Relaxed structures: La3CuN3

One point defect at a time was put into La3CuN3: N vacancy (next to 1 Cu); La vacancy (6-fold site); H interstitial. The perfect cell has 28 atoms. Its lattice was held, and the atoms relaxed.

La3CuN3 (P4/mmm), relaxed in r2SCAN+SOC:
{"group": "P4/mmm", "cell": {"a": 3.772, "c": 8.722}, "sites": [["Cu", "1b", 0, 0, 0.5], ["La", "1a", 0, 0, 0], ["La", "2h", 0.5, 0.5, 0.2893], ["N", "1c", 0.5, 0.5, 0], ["N", "2g", 0, 0, 0.2854]]}

A neutral N vacancy (next to 1 Cu) in La3CuN3 (P4/mmm), 28-atom cell, relaxed in r2SCAN:
{"group": "I4mm", "cell": {"a": 7.545, "c": 17.445}, "sites": [["Cu", "2a", 0, 0, 0.2472], ["Cu", "2a", 0, 0, 0.7531], ["Cu", "4b", 0, 0.5, 0.2495], ["La", "2a", 0, 0, 0.4991], ["La", "2a", 0, 0, 0.9949], ["La", "4b", 0, 0.5, 0.4996], ["La", "8c", 0.2437, 0.2437, 0.6447], ["La", "8c", 0.2479, 0.2479, 0.3537], ["N", "2a", 0, 0, 0.3592], ["N", "2a", 0, 0, 0.6452], ["N", "2a", 0, 0, 0.8607], ["N", "4b", 0, 0.5, 0.1419], ["N", "4b", 0, 0.5, 0.3568], ["N", "8c", 0.2484, 0.2484, 0.0023]]}

A neutral N vacancy (next to 1 Cu) in La3CuN3 (P4/mmm), 28-atom cell, relaxed in PBEsol:
{"group": "I4mm", "cell": {"a": 7.47, "c": 17.287}, "sites": [["Cu", "2a", 0, 0, 0.2471], ["Cu", "2a", 0, 0, 0.7533], ["Cu", "4b", 0, 0.5, 0.2494], ["La", "2a", 0, 0, 0.4993], ["La", "2a", 0, 0, 0.9962], ["La", "4b", 0, 0.5, 0.4995], ["La", "8c", 0.2441, 0.2441, 0.6443], ["La", "8c", 0.2482, 0.2482, 0.354], ["N", "2a", 0, 0, 0.3591], ["N", "2a", 0, 0, 0.6451], ["N", "2a", 0, 0, 0.8613], ["N", "4b", 0, 0.5, 0.1416], ["N", "4b", 0, 0.5, 0.357], ["N", "8c", 0.2484, 0.2484, 0.0019]]}

A neutral N vacancy (next to 1 Cu) in La3CuN3 (P4/mmm), 28-atom cell, relaxed in r2SCAN+SOC:
{"group": "I4mm", "cell": {"a": 7.544, "c": 17.445}, "sites": [["Cu", "2a", 0, 0, 0.2472], ["Cu", "2a", 0, 0, 0.7531], ["Cu", "4b", 0, 0.5, 0.2495], ["La", "2a", 0, 0, 0.4991], ["La", "2a", 0, 0, 0.9949], ["La", "4b", 0, 0.5, 0.4996], ["La", "8c", 0.2437, 0.2437, 0.6447], ["La", "8c", 0.2479, 0.2479, 0.3536], ["N", "2a", 0, 0, 0.3592], ["N", "2a", 0, 0, 0.6452], ["N", "2a", 0, 0, 0.8607], ["N", "4b", 0, 0.5, 0.1419], ["N", "4b", 0, 0.5, 0.3568], ["N", "8c", 0.2483, 0.2483, 0.0023]]}

A neutral La vacancy (6-fold site) in La3CuN3 (P4/mmm), 28-atom cell, relaxed in r2SCAN:
{"group": "I4/mmm", "cell": {"a": 7.545, "c": 17.445}, "sites": [["Cu", "4d", 0, 0.5, 0.25], ["Cu", "4e", 0, 0, 0.2559], ["La", "2b", 0, 0, 0.5], ["La", "4c", 0, 0.5, 0], ["La", "16m", 0.2433, 0.2433, 0.137], ["N", "4e", 0, 0, 0.1518], ["N", "4e", 0, 0, 0.3604], ["N", "8g", 0, 0.5, 0.1425], ["N", "8h", 0.2364, 0.2364, 0.5]]}

A neutral La vacancy (6-fold site) in La3CuN3 (P4/mmm), 28-atom cell, relaxed in PBEsol:
{"group": "I4/mmm", "cell": {"a": 7.47, "c": 17.287}, "sites": [["Cu", "4d", 0, 0.5, 0.25], ["Cu", "4e", 0, 0, 0.2555], ["La", "2b", 0, 0, 0.5], ["La", "4c", 0, 0.5, 0], ["La", "16m", 0.2438, 0.2438, 0.1376], ["N", "4e", 0, 0, 0.1509], ["N", "4e", 0, 0, 0.3606], ["N", "8g", 0, 0.5, 0.1422], ["N", "8h", 0.2362, 0.2362, 0.5]]}

A neutral La vacancy (6-fold site) in La3CuN3 (P4/mmm), 28-atom cell, relaxed in r2SCAN+SOC:
{"group": "I4/mmm", "cell": {"a": 7.544, "c": 17.445}, "sites": [["Cu", "4d", 0, 0.5, 0.25], ["Cu", "4e", 0, 0, 0.2558], ["La", "2b", 0, 0, 0.5], ["La", "4c", 0, 0.5, 0], ["La", "16m", 0.2433, 0.2433, 0.137], ["N", "4e", 0, 0, 0.1517], ["N", "4e", 0, 0, 0.3604], ["N", "8g", 0, 0.5, 0.1425], ["N", "8h", 0.2364, 0.2364, 0.5]]}

A neutral H interstitial in La3CuN3 (P4/mmm), 28-atom cell, relaxed in r2SCAN:
{"group": "Immm", "cell": {"a": 7.545, "b": 7.545, "c": 17.445}, "sites": [["Cu", "4g", 0, 0.2459, 0], ["Cu", "4h", 0, 0.2523, 0.5], ["H", "2b", 0, 0.5, 0.5], ["La", "8l", 0, 0.2494, 0.2496], ["La", "8m", 0.2479, 0, 0.3944], ["La", "8m", 0.2485, 0.5, 0.3949], ["N", "8l", 0, 0.24, 0.3909], ["N", "8l", 0, 0.246, 0.1072], ["N", "8m", 0.2492, 0.5, 0.2505]]}

A neutral H interstitial in La3CuN3 (P4/mmm), 28-atom cell, relaxed in PBEsol:
{"group": "Immm", "cell": {"a": 7.47, "b": 7.47, "c": 17.287}, "sites": [["Cu", "4g", 0, 0.2457, 0], ["Cu", "4h", 0, 0.2527, 0.5], ["H", "2b", 0, 0.5, 0.5], ["La", "8l", 0, 0.2495, 0.2496], ["La", "8m", 0.2483, 0.5, 0.3949], ["La", "8m", 0.2483, 0, 0.3945], ["N", "8l", 0, 0.2405, 0.3907], ["N", "8l", 0, 0.2462, 0.1075], ["N", "8m", 0.2495, 0.5, 0.2503]]}

A neutral H interstitial in La3CuN3 (P4/mmm), 28-atom cell, relaxed in r2SCAN+SOC:
{"group": "Immm", "cell": {"a": 7.544, "b": 7.544, "c": 17.445}, "sites": [["Cu", "4g", 0, 0.2459, 0], ["Cu", "4h", 0, 0.2523, 0.5], ["H", "2b", 0, 0.5, 0.5], ["La", "8l", 0, 0.2494, 0.2496], ["La", "8m", 0.2479, 0, 0.3944], ["La", "8m", 0.2485, 0.5, 0.3949], ["N", "8l", 0, 0.2401, 0.3909], ["N", "8l", 0, 0.2461, 0.1072], ["N", "8m", 0.2493, 0.5, 0.2505]]}
